Computed properties of CuNi2Ge2 (Pmma)

This crystal was built from CuCo2Ge2 (Pmma) by replacing Co by Ni.

The geometry is from PBE (420 eV cutoff) under symmetry constraints. Values from the machine-learned potential SevenNet-l3i5 and r2SCAN follow a separate relaxation.

Computing times, on virtual CPUs of a shared Intel Xeon (Granite Rapids) server
Method | k-points | One run
PBE | 6×8×5 | 30 s on 4 CPUs
r2SCAN | 6×8×5 | 1.8 min on 2 CPUs
SevenNet-l3i5 | n/a | under 1 s on 1 CPU
One run is the wall time to compute the 10-atom cell from scratch, at fixed geometry with those k-points, plus any analysis of its bands, orbitals and charges, which differs between methods.

The density of states is a broadened average over interpolated bands, and can be 20% or more from the value at the Fermi level itself. The properties listed below are for a state with no moment on Ni.

The crystal is orthorhombic (Pmma). Its primitive cell in extended XYZ format, in Å:
10
Lattice="0 0 5.0529 3.8881 0 0 0 6.7885 0" pbc="T T T"
Ni 1.944 1.146 3.79
Ni 1.944 5.642 1.263
Ni 1.944 3.394 0
Ni 1.944 3.394 2.526
Cu 0 0 2.526
Cu 0 0 0
Ge 0 2.573 3.79
Ge 0 4.216 1.263
Ge 1.944 5.512 3.79
Ge 1.944 1.277 1.263

Property | Method and value
Formation energy (eV/atom) | PBE gives −0.212, SevenNet-l3i5 gives −0.242, r2SCAN gives −0.181
Volume per atom (Å³) | PBE gives 13.34, SevenNet-l3i5 gives 13.22, r2SCAN gives 12.86
Bulk modulus (GPa) | SevenNet-l3i5 gives 142
Density of states within 0.4 eV of E_F (states/eV per atom) | PBE gives 0.48, r2SCAN gives 0.42

It has no band gap in PBE.

At 0 K, SevenNet-l3i5 finds no imaginary vibration in a supercell of 80 atoms.